Crystal record: BiInS3 (R-3)

This crystal was modelled from BiInO3 (R-3) by replacing O by S.

We optimised the atoms and lattice with plane-wave r2SCAN in our DFT code, keeping the symmetry. We then ran G0W0@r2SCAN (VASP) on the result. For comparison we relaxed it with PBEsol (our DFT code).

Computing times, on virtual CPUs of a shared AMD EPYC server
Method | k-points | One run
r2SCAN (our DFT code) | 6×6×6 | 84 s on 1 CPU
PBEsol (our DFT code) | 6×6×6 | 51 s on 1 CPU
r2SCAN+D3(BJ) (our DFT code) | 6×6×6 | 42 s on 1 CPU
DD-r2SCANH (our DFT code) | 3×3×3 | 36 s on 2 CPUs
HSE06 (VASP) | 3×3×3 | not given
G0W0@r2SCAN (VASP) | 2×2×2 | not given
evGW0@r2SCAN (VASP) | 2×2×2 | not given
One run is the wall time to compute the 10-atom cell from scratch, at fixed geometry with those k-points, plus any analysis of its bands, orbitals and charges, which differs between methods. One run of DD-r2SCANH (our DFT code) leaves out the run for its permittivity.

The G0W0@r2SCAN k-mesh misses a band edge, which was reached by a step of 0.26 eV along the r2SCAN bands. Spin-orbit coupling is left out of the properties listed below, though the crystal holds Bi. The formation energy's elemental references include the S8 molecule.

Band gap (eV): r2SCAN gives 1.51, G0W0@r2SCAN gives 1.85, PBEsol gives 1.10
Formation energy (eV/atom): r2SCAN gives −0.569, PBEsol gives −0.458
Volume per atom (Å³): r2SCAN gives 24.90, PBEsol gives 24.46
Mean static permittivity: r2SCAN gives 30.4, PBEsol gives 30.5

In r2SCAN the gap is indirect; the valence edge is mainly S p; the conduction edge is mainly Bi p and In s. The self-consistent evGW0@r2SCAN in the program VASP gives a band gap of 1.91 eV.

A sample of this composition has been made, with a cell that fits Pnma (Ali et al., 2018).

At 0 K, r2SCAN finds no imaginary vibration at the zone centre.

The crystal is trigonal (R-3). Its primitive cell in extended XYZ format, in Å:
10
Lattice="3.4052 1.966 6.1984 -3.4052 1.966 6.1984 0 -3.932 6.1984" pbc="T T T"
S -1.35 -1.864 7.661
S 1.35 1.864 10.934
S -0.939 2.101 7.661
S 0.939 -2.101 10.934
S 2.289 -0.237 7.661
S -2.289 0.237 10.934
In 0 0 12.134
In 0 0 6.461
Bi 0 0 15.92
Bi 0 0 2.676